Relaxed structures: HfO2

Shear strain was applied to HfO2 between [100] and [010]. The strain is the decrease of the right angle between them, in hundredths of a radian. Only the atoms relaxed in the strained cells.

HfO2 (P21/c), +1.8% shear strain between [100] and [010], relaxed in PBE (VASP):
{"group": "P-1", "cell": {"a": 5.141, "b": 5.19, "c": 5.325, "alpha": 89.83, "beta": 80.31, "gamma": 88.97}, "sites": [["Hf", "2i", 0.2749, 0.0419, 0.793], ["Hf", "2i", 0.2768, 0.4567, 0.2914], ["O", "2i", 0.0669, 0.1711, 0.1526], ["O", "2i", 0.0675, 0.3287, 0.651], ["O", "2i", 0.4473, 0.7573, 0.522], ["O", "2i", 0.4508, 0.7429, 0.0233]]}

HfO2 (P21/c), +3.6% shear strain between [100] and [010], relaxed in PBE (VASP):
{"group": "P-1", "cell": {"a": 5.141, "b": 5.191, "c": 5.325, "alpha": 89.65, "beta": 80.3, "gamma": 87.94}, "sites": [["Hf", "2i", 0.2739, 0.0411, 0.7939], ["Hf", "2i", 0.2777, 0.4561, 0.2907], ["O", "2i", 0.0664, 0.1715, 0.153], ["O", "2i", 0.0677, 0.3282, 0.6496], ["O", "2i", 0.4457, 0.7573, 0.5217], ["O", "2i", 0.4527, 0.7429, 0.0243]]}

HfO2 (P21/c), +5.4% shear strain between [100] and [010], relaxed in PBE (VASP):
{"group": "P-1", "cell": {"a": 5.142, "b": 5.192, "c": 5.325, "alpha": 89.48, "beta": 80.3, "gamma": 86.91}, "sites": [["Hf", "2i", 0.2728, 0.0402, 0.7949], ["Hf", "2i", 0.2785, 0.4558, 0.29], ["O", "2i", 0.0652, 0.1727, 0.1526], ["O", "2i", 0.0674, 0.3267, 0.6474], ["O", "2i", 0.4441, 0.7573, 0.5216], ["O", "2i", 0.4549, 0.7431, 0.0255]]}
